Relaxed structures: MnFe3Co3

In MnFe3Co3, a fraction x of the Mn atoms was replaced by Ni. Every composition used one cell of 14 atoms with 2 of these sites, and the atoms and the lattice relaxed.

MnFe3Co3 (Fmm2), spin-polarized, relaxed in PBEsol:
{"group": "Fmm2", "cell": {"a": 2.761, "b": 3.972, "c": 27.684}, "sites": [["Co", "4a", 0, 0, 0.4286], ["Co", "4a", 0, 0, 0.5715], ["Co", "4a", 0, 0, 0.7143], ["Fe", "4a", 0, 0, 0.1429], ["Fe", "4a", 0, 0, 0.857], ["Fe", "4a", 0, 0, 0], ["Mn", "4a", 0, 0, 0.2858]]}

MnNiFe6Co6 (Amm2), spin-polarized, relaxed in r2SCAN:
{"group": "Amm2", "cell": {"a": 2.838, "b": 4.018, "c": 28.223}, "sites": [["Co", "2a", 0, 0, 0.2878], ["Co", "2a", 0, 0, 0.4287], ["Co", "2a", 0, 0, 0.5706], ["Co", "2b", 0.5, 0, 0.0698], ["Co", "2b", 0.5, 0, 0.7882], ["Co", "2b", 0.5, 0, 0.9287], ["Fe", "2a", 0, 0, 0.1393], ["Fe", "2a", 0, 0, 0.8575], ["Fe", "2a", 0, 0, 0.9991], ["Fe", "2b", 0.5, 0, 0.3582], ["Fe", "2b", 0.5, 0, 0.4997], ["Fe", "2b", 0.5, 0, 0.6423], ["Mn", "2b", 0.5, 0, 0.2151], ["Ni", "2a", 0, 0, 0.7149]]}

NiFe3Co3 (Fmm2), spin-polarized, relaxed in PBEsol:
{"group": "Fmm2", "cell": {"a": 2.811, "b": 3.943, "c": 27.414}, "sites": [["Co", "4a", 0, 0, 0.4281], ["Co", "4a", 0, 0, 0.5717], ["Co", "4a", 0, 0, 0.7145], ["Fe", "4a", 0, 0, 0.1435], ["Fe", "4a", 0, 0, 0.8565], ["Fe", "4a", 0, 0, 0.9999], ["Ni", "4a", 0, 0, 0.2858]]}

NiFe3Co3 (Fmm2), spin-polarized, relaxed in r2SCAN:
{"group": "Fmm2", "cell": {"a": 2.852, "b": 3.984, "c": 27.719}, "sites": [["Co", "4a", 0, 0, 0.4277], ["Co", "4a", 0, 0, 0.5718], ["Co", "4a", 0, 0, 0.7153], ["Fe", "4a", 0, 0, 0.1439], ["Fe", "4a", 0, 0, 0.856], ["Fe", "4a", 0, 0, 0.9998], ["Ni", "4a", 0, 0, 0.2856]]}
